Relaxed structures: Zn2MoO4

A uniaxial stress strained Zn2MoO4 along [010]. Positive strain is tensile. Indices refer to the conventional cell of the ordered crystal (C2/c). The atoms and the rest of the lattice relaxed, so that the only stress is the imposed one.

Zn2MoO4 (C2/c), -1.2% uniaxial strain along [010], relaxed in r2SCAN (VASP):
{"group": "C2/c", "cell": {"a": 7.877, "b": 10.792, "c": 4.799, "beta": 115.13}, "sites": [["Mo", "4e", 0, 0.3939, 0.25], ["O", "8f", 0.1499, 0.2923, 0.1687], ["O", "8f", 0.1563, 0.4512, 0.6483], ["Zn", "8f", 0.1453, 0.1149, 0.9661]]}

Zn2MoO4 (C2/c), -1.2% uniaxial strain along [010], relaxed in PBEsol (VASP):
{"group": "C2/c", "cell": {"a": 7.831, "b": 10.725, "c": 4.794, "beta": 114.93}, "sites": [["Mo", "4e", 0, 0.395, 0.25], ["O", "8f", 0.1506, 0.2918, 0.1692], ["O", "8f", 0.1564, 0.4521, 0.6495], ["Zn", "8f", 0.1455, 0.1146, 0.9655]]}

Zn2MoO4 (C2/c), +1.2% uniaxial strain along [010], relaxed in r2SCAN (VASP):
{"group": "C2/c", "cell": {"a": 7.857, "b": 11.054, "c": 4.777, "beta": 115.43}, "sites": [["Mo", "4e", 0, 0.3951, 0.25], ["O", "8f", 0.1495, 0.2952, 0.1683], ["O", "8f", 0.157, 0.4516, 0.65], ["Zn", "8f", 0.1465, 0.1185, 0.9666]]}

Zn2MoO4 (C2/c), +1.2% uniaxial strain along [010], relaxed in PBEsol (VASP):
{"group": "C2/c", "cell": {"a": 7.806, "b": 10.985, "c": 4.773, "beta": 115.22}, "sites": [["Mo", "4e", 0, 0.3963, 0.25], ["O", "8f", 0.1501, 0.2947, 0.1687], ["O", "8f", 0.1571, 0.4525, 0.6513], ["Zn", "8f", 0.1464, 0.1183, 0.9666]]}

Zn2MoO4 (C2/c), +2.4% uniaxial strain along [010], relaxed in r2SCAN (VASP):
{"group": "C2/c", "cell": {"a": 7.846, "b": 11.185, "c": 4.766, "beta": 115.53}, "sites": [["Mo", "4e", 0, 0.3955, 0.25], ["O", "8f", 0.1491, 0.2965, 0.1675], ["O", "8f", 0.1575, 0.4518, 0.6503], ["Zn", "8f", 0.1471, 0.1195, 0.9667]]}

Zn2MoO4 (C2/c), +2.4% uniaxial strain along [010], relaxed in PBEsol (VASP):
{"group": "C2/c", "cell": {"a": 7.794, "b": 11.115, "c": 4.762, "beta": 115.34}, "sites": [["Mo", "4e", 0, 0.3969, 0.25], ["O", "8f", 0.1498, 0.296, 0.1683], ["O", "8f", 0.1576, 0.4527, 0.652], ["Zn", "8f", 0.1469, 0.1198, 0.9672]]}

Zn2MoO4 (C2/c), +2.4% uniaxial strain along [010], other dimensions held, relaxed in r2SCAN (VASP):
{"group": "C2/c", "cell": {"a": 7.862, "b": 11.185, "c": 4.789, "beta": 115.27}, "sites": [["Mo", "4e", 0, 0.3957, 0.25], ["O", "8f", 0.1485, 0.2968, 0.1667], ["O", "8f", 0.1571, 0.4515, 0.6488], ["Zn", "8f", 0.1472, 0.119, 0.967]]}

Zn2MoO4 (C2/c), +2.4% uniaxial strain along [010], other dimensions held, relaxed in PBEsol (VASP):
{"group": "C2/c", "cell": {"a": 7.821, "b": 11.115, "c": 4.784, "beta": 115.1}, "sites": [["Mo", "4e", 0, 0.3972, 0.25], ["O", "8f", 0.149, 0.2964, 0.1672], ["O", "8f", 0.1572, 0.4525, 0.6504], ["Zn", "8f", 0.1472, 0.119, 0.9667]]}
